Relaxed structures: La2Ir4GeAs3

In La2Ir4GeAs3, one Ge atom in 4 was replaced by Ga or Sn. All runs used one cell of 40 atoms, in which the atoms and the lattice relaxed.

La2Ir4GeAs3 (P-4m2), relaxed in r2SCAN:
{"group": "P-4m2", "cell": {"a": 4.285, "c": 10.143}, "sites": [["As", "1d", 0, 0, 0.5], ["As", "2g", 0, 0.5, 0.8627], ["Ge", "1c", 0.5, 0.5, 0.5], ["Ir", "1a", 0, 0, 0], ["Ir", "1b", 0.5, 0.5, 0], ["Ir", "2g", 0, 0.5, 0.6215], ["La", "2g", 0, 0.5, 0.2557]]}

La2Ir4GeAs3 (P-4m2), relaxed in PBEsol:
{"group": "P-4m2", "cell": {"a": 4.242, "c": 10.135}, "sites": [["As", "1d", 0, 0, 0.5], ["As", "2g", 0, 0.5, 0.8628], ["Ge", "1c", 0.5, 0.5, 0.5], ["Ir", "1a", 0, 0, 0], ["Ir", "1b", 0.5, 0.5, 0], ["Ir", "2g", 0, 0.5, 0.6236], ["La", "2g", 0, 0.5, 0.2546]]}

La2Ir4GeAs3 (P-4m2), relaxed in r2SCAN+SOC:
{"group": "P-4m2", "cell": {"a": 4.288, "c": 10.134}, "sites": [["As", "1d", 0, 0, 0.5], ["As", "2g", 0, 0.5, 0.8628], ["Ge", "1c", 0.5, 0.5, 0.5], ["Ir", "1a", 0, 0, 0], ["Ir", "1b", 0.5, 0.5, 0], ["Ir", "2g", 0, 0.5, 0.6217], ["La", "2g", 0, 0.5, 0.2556]]}

La2Ir4GeAs3 (P-4m2), relaxed in HSE06:
{"group": "P-4m2", "cell": {"a": 4.261, "c": 10.107}, "sites": [["As", "1d", 0, 0, 0.5], ["As", "2g", 0, 0.5, 0.8625], ["Ge", "1c", 0.5, 0.5, 0.5], ["Ir", "1a", 0, 0, 0], ["Ir", "1b", 0.5, 0.5, 0], ["Ir", "2g", 0, 0.5, 0.6209], ["La", "2g", 0, 0.5, 0.2565]]}

La2Ir4GeAs3 (P-4m2), relaxed in HISS:
{"group": "P-4m2", "cell": {"a": 4.253, "c": 10.048}, "sites": [["As", "1d", 0, 0, 0.5], ["As", "2g", 0, 0.5, 0.8625], ["Ge", "1c", 0.5, 0.5, 0.5], ["Ir", "1a", 0, 0, 0], ["Ir", "1b", 0.5, 0.5, 0], ["Ir", "2g", 0, 0.5, 0.62], ["La", "2g", 0, 0.5, 0.2572]]}

Ga substituting for Ge in La2Ir4GeAs3 (P-4m2), 1 in 4, relaxed in r2SCAN:
{"group": "I-4m2", "cell": {"a": 8.546, "c": 20.383}, "sites": [["As", "8h", 0.2476, 0.2524, 0.25], ["As", "8i", 0, 0.2501, 0.5689], ["As", "8i", 0, 0.2504, 0.068], ["Ga", "2c", 0, 0.5, 0.25], ["Ge", "2d", 0, 0.5, 0.75], ["Ge", "4e", 0, 0, 0.2503], ["Ir", "2a", 0, 0, 0], ["Ir", "2b", 0, 0, 0.5], ["Ir", "4f", 0, 0.5, 0.5001], ["Ir", "8g", 0.2495, 0.2495, 0.5], ["Ir", "8i", 0, 0.2483, 0.1872], ["Ir", "8i", 0, 0.2499, 0.6894], ["La", "8i", 0, 0.2498, 0.3727], ["La", "8i", 0, 0.2507, 0.8723]]}

Ga substituting for Ge in La2Ir4GeAs3 (P-4m2), 1 in 4, relaxed in PBEsol:
{"group": "I-4m2", "cell": {"a": 8.46, "c": 20.369}, "sites": [["As", "8h", 0.2478, 0.2522, 0.25], ["As", "8i", 0, 0.2499, 0.5689], ["As", "8i", 0, 0.2504, 0.0679], ["Ga", "2c", 0, 0.5, 0.25], ["Ge", "2d", 0, 0.5, 0.75], ["Ge", "4e", 0, 0, 0.2503], ["Ir", "2a", 0, 0, 0], ["Ir", "2b", 0, 0, 0.5], ["Ir", "4f", 0, 0.5, 0.5002], ["Ir", "8g", 0.2495, 0.2495, 0.5], ["Ir", "8i", 0, 0.2484, 0.1864], ["Ir", "8i", 0, 0.2498, 0.6882], ["La", "8i", 0, 0.2499, 0.3732], ["La", "8i", 0, 0.2506, 0.8728]]}

Ga substituting for Ge in La2Ir4GeAs3 (P-4m2), 1 in 4, relaxed in r2SCAN+SOC:
{"group": "I-4m2", "cell": {"a": 8.553, "c": 20.359}, "sites": [["As", "8h", 0.2476, 0.2524, 0.25], ["As", "8i", 0, 0.2499, 0.569], ["As", "8i", 0, 0.2504, 0.0679], ["Ga", "2c", 0, 0.5, 0.25], ["Ge", "2d", 0, 0.5, 0.75], ["Ge", "4e", 0, 0, 0.2501], ["Ir", "2a", 0, 0, 0], ["Ir", "2b", 0, 0, 0.5], ["Ir", "4f", 0, 0.5, 0.5003], ["Ir", "8g", 0.2495, 0.2495, 0.5], ["Ir", "8i", 0, 0.2483, 0.1871], ["Ir", "8i", 0, 0.2497, 0.6894], ["La", "8i", 0, 0.2499, 0.3726], ["La", "8i", 0, 0.2507, 0.8722]]}

Ga substituting for Ge in La2Ir4GeAs3 (P-4m2), 1 in 4, relaxed in HSE06:
{"group": "I-4m2", "cell": {"a": 8.495, "c": 20.333}, "sites": [["As", "8h", 0.2479, 0.2521, 0.25], ["As", "8i", 0, 0.2503, 0.569], ["As", "8i", 0, 0.2506, 0.0681], ["Ga", "2c", 0, 0.5, 0.25], ["Ge", "2d", 0, 0.5, 0.75], ["Ge", "4e", 0, 0, 0.2505], ["Ir", "2a", 0, 0, 0], ["Ir", "2b", 0, 0, 0.5], ["Ir", "4f", 0, 0.5, 0.5001], ["Ir", "8g", 0.2496, 0.2496, 0.5], ["Ir", "8i", 0, 0.2479, 0.1875], ["Ir", "8i", 0, 0.2501, 0.6894], ["La", "8i", 0, 0.2496, 0.3726], ["La", "8i", 0, 0.2509, 0.8723]]}

Ga substituting for Ge in La2Ir4GeAs3 (P-4m2), 1 in 4, relaxed in HISS:
{"group": "I-4m2", "cell": {"a": 8.481, "c": 20.21}, "sites": [["As", "8h", 0.2479, 0.2521, 0.25], ["As", "8i", 0, 0.2504, 0.5689], ["As", "8i", 0, 0.2509, 0.0681], ["Ga", "2c", 0, 0.5, 0.25], ["Ge", "2d", 0, 0.5, 0.75], ["Ge", "4e", 0, 0, 0.2505], ["Ir", "2a", 0, 0, 0], ["Ir", "2b", 0, 0, 0.5], ["Ir", "4f", 0, 0.5, 0.5002], ["Ir", "8g", 0.2497, 0.2497, 0.5], ["Ir", "8i", 0, 0.2478, 0.188], ["Ir", "8i", 0, 0.2501, 0.69], ["La", "8i", 0, 0.2495, 0.3723], ["La", "8i", 0, 0.251, 0.8719]]}

Sn substituting for Ge in La2Ir4GeAs3 (P-4m2), 1 in 4, relaxed in r2SCAN:
{"group": "I-4m2", "cell": {"a": 8.575, "c": 20.461}, "sites": [["As", "8h", 0.2491, 0.2509, 0.75], ["As", "8i", 0, 0.2505, 0.0678], ["As", "8i", 0, 0.2506, 0.5685], ["Ge", "2d", 0, 0.5, 0.75], ["Ge", "4e", 0, 0, 0.2521], ["Ir", "2a", 0, 0, 0], ["Ir", "2b", 0, 0, 0.5], ["Ir", "4f", 0, 0.5, 0.0002], ["Ir", "8g", 0.2498, 0.2498, 0], ["Ir", "8i", 0, 0.2401, 0.1864], ["Ir", "8i", 0, 0.2507, 0.6884], ["La", "8i", 0, 0.2469, 0.3749], ["La", "8i", 0, 0.2516, 0.8727], ["Sn", "2c", 0, 0.5, 0.25]]}

Sn substituting for Ge in La2Ir4GeAs3 (P-4m2), 1 in 4, relaxed in PBEsol:
{"group": "I-4m2", "cell": {"a": 8.484, "c": 20.467}, "sites": [["As", "8h", 0.2488, 0.2512, 0.75], ["As", "8i", 0, 0.2502, 0.0677], ["As", "8i", 0, 0.2504, 0.5684], ["Ge", "2d", 0, 0.5, 0.75], ["Ge", "4e", 0, 0, 0.2523], ["Ir", "2a", 0, 0, 0], ["Ir", "2b", 0, 0, 0.5], ["Ir", "4f", 0, 0.5, 0.0002], ["Ir", "8g", 0.25, 0.25, 0.5], ["Ir", "8i", 0, 0.2399, 0.1854], ["Ir", "8i", 0, 0.2508, 0.6871], ["La", "8i", 0, 0.2474, 0.3753], ["La", "8i", 0, 0.2515, 0.8734], ["Sn", "2c", 0, 0.5, 0.25]]}

Sn substituting for Ge in La2Ir4GeAs3 (P-4m2), 1 in 4, relaxed in r2SCAN+SOC:
{"group": "I-4m2", "cell": {"a": 8.582, "c": 20.436}, "sites": [["As", "8h", 0.249, 0.251, 0.75], ["As", "8i", 0, 0.2504, 0.0678], ["As", "8i", 0, 0.2505, 0.5684], ["Ge", "2d", 0, 0.5, 0.75], ["Ge", "4e", 0, 0, 0.252], ["Ir", "2a", 0, 0, 0], ["Ir", "2b", 0, 0, 0.5], ["Ir", "4f", 0, 0.5, 0.0001], ["Ir", "8g", 0.2497, 0.2497, 0], ["Ir", "8i", 0, 0.2402, 0.1864], ["Ir", "8i", 0, 0.2507, 0.6883], ["La", "8i", 0, 0.2469, 0.3749], ["La", "8i", 0, 0.2515, 0.8727], ["Sn", "2c", 0, 0.5, 0.25]]}

Sn substituting for Ge in La2Ir4GeAs3 (P-4m2), 1 in 4, relaxed in HSE06:
{"group": "I-4m2", "cell": {"a": 8.525, "c": 20.395}, "sites": [["As", "8h", 0.2489, 0.2511, 0.75], ["As", "8i", 0, 0.2504, 0.5685], ["As", "8i", 0, 0.2509, 0.0681], ["Ge", "2d", 0, 0.5, 0.75], ["Ge", "4e", 0, 0, 0.2524], ["Ir", "2a", 0, 0, 0], ["Ir", "2b", 0, 0, 0.5], ["Ir", "4f", 0, 0.5, 0.0001], ["Ir", "8g", 0.2495, 0.2495, 0], ["Ir", "8i", 0, 0.24, 0.187], ["Ir", "8i", 0, 0.2509, 0.6885], ["La", "8i", 0, 0.2469, 0.3746], ["La", "8i", 0, 0.2522, 0.8724], ["Sn", "2c", 0, 0.5, 0.25]]}

Sn substituting for Ge in La2Ir4GeAs3 (P-4m2), 1 in 4, relaxed in HISS:
{"group": "I-4m2", "cell": {"a": 8.518, "c": 20.25}, "sites": [["As", "8h", 0.2491, 0.2509, 0.75], ["As", "8i", 0, 0.2506, 0.5685], ["As", "8i", 0, 0.2508, 0.0681], ["Ge", "2d", 0, 0.5, 0.75], ["Ge", "4e", 0, 0, 0.2523], ["Ir", "2a", 0, 0, 0], ["Ir", "2b", 0, 0, 0.5], ["Ir", "4f", 0, 0.5, 0.0002], ["Ir", "8g", 0.2496, 0.2496, 0], ["Ir", "8i", 0, 0.2403, 0.1876], ["Ir", "8i", 0, 0.2509, 0.6893], ["La", "8i", 0, 0.2469, 0.3741], ["La", "8i", 0, 0.2521, 0.8719], ["Sn", "2c", 0, 0.5, 0.25]]}
